Magnetic moments of Sr4Mn6O18I (I23)

The starting structure is that of Ba4Os6O18Cl (I23), with Os replaced by Mn, Cl replaced by I, and Ba replaced by Sr.

Method
VASP relaxed the atoms and the lattice in PBE+U, with PBE PAW potentials (O, Mn_pv, Sr_sv, I), a 520 eV cutoff, Gaussian smearing of 0.05 eV, U = 3.9 eV on Mn d and 4×4×4 k-points along the computed cell's own vectors. r2SCAN was run once at that geometry, with no U, from the same starting spins. The spins are collinear and spin–orbit coupling is left out, so no moment has an orbital part. An atom's moment is the part within a sphere round it, so the atoms' moments needn't add up to the cell's. In a test, such moments on V to Ni lay typically 0.2 to 0.4 μB from measured ordered moments. In a test, a search of spin orders like the one below ended with antiparallel spins for three in four known antiferromagnets, and with parallel ones for seven in eight ferromagnets.

Computing times, on virtual CPUs of a shared Intel Xeon server
Method | k-points | Work | Runs | Total CPU time
PBE+U (VASP) | 4×4×4 | 1 cell of 29 atoms, relaxed | 5 | 8.4 h
r2SCAN (VASP) | 4×4×4 | 1 cell of 29 atoms, fixed geometry | 1 | 78 min
A total includes any relaxation, mostly from another method's geometry, and further runs for band edges, spin states, other properties or references, whose cells and meshes can differ.

In a metal, r2SCAN tends to overstate moments. The PBE+U formation energy is against the pure elements, each relaxed by the same method but with no U on Mn. It includes the fitted corrections of Wang et al. (2021) that the Materials Project uses: −0.687 eV for each O and −1.668 eV for each Mn. In a test on known compounds, such values lay typically 0.05 eV per atom from measured enthalpies, and over 0.18 in one case of ten. It doesn't show whether the crystal is stable against other compounds.

Structure
The crystal is cubic (I23). Its 29-atom cell in POSCAR format:
Sr4Mn6O18I
1.0
-4.6306 4.6306 4.6306
4.6306 -4.6306 4.6306
4.6306 4.6306 -4.6306
O Mn Sr I
18 6 4 1
Direct
0.6875 0.3241 0.0547
0.6759 0.3634 0.7306
0.2694 0.6328 0.9453
0.6366 0.3125 0.3672
0.3634 0.7306 0.6759
0.9453 0.2694 0.6328
0.0547 0.6875 0.3241
0 0.6344 0.6344
0.6344 0.6344 0
0.7306 0.6759 0.3634
0.3241 0.0547 0.6875
0.6344 0 0.6344
0 0.3656 0.3656
0.6328 0.9453 0.2694
0.3672 0.6366 0.3125
0.3125 0.3672 0.6366
0.3656 0 0.3656
0.3656 0.3656 0
0.5 0.3442 0.8442
0.5 0.6558 0.1558
0.3442 0.8442 0.5
0.6558 0.1558 0.5
0.8442 0.5 0.3442
0.1558 0.5 0.6558
0 0.4108 0
0 0 0.4108
0.5892 0.5892 0.5892
0.4108 0 0
0 0 0

Spin moments in μB, in the same order of atoms:
PBE+U: −0.21 −0.21 −0.21 −0.21 −0.21 −0.21 −0.21 −0.43 −0.43 −0.21 −0.21 −0.43 −0.43 −0.21 −0.21 −0.21 −0.43 −0.43 3.15 3.15 3.15 3.15 3.15 3.15 0.00 0.00 0.00 0.00 −0.14
r2SCAN: −0.09 −0.09 −0.09 −0.09 −0.09 −0.09 −0.09 −0.44 −0.44 −0.09 −0.09 −0.44 −0.44 −0.09 −0.09 −0.09 −0.44 −0.44 2.83 2.83 2.83 2.83 2.83 2.83 0.01 0.01 0.01 0.01 −0.07

Results
Net spin moment of the 29-atom cell: PBE+U gives 13.00 μB, r2SCAN gives 13.00 μB
Formation energy: PBE+U gives −2.034 eV/atom
Volume: PBE+U gives 13.70 Å³ per atom

In PBE+U the state given has antiparallel spins that don't cancel, and no gap or one of under 0.1 eV. Its spins started with sizes of 5 μB on Mn. The crystal was first relaxed from a start with parallel spins, and two other patterns of signs were then tried at that geometry. The first state is the one given. The nearest other had antiparallel spins that don't cancel, with a net moment of 1.49 μB for this cell, and lay 99 meV per atom of Mn above it. An order that wasn't tried may lie lower. The relaxation kept the symmetry of the atoms and their starting spins. Any distortions of under 0.02 Å were then averaged out.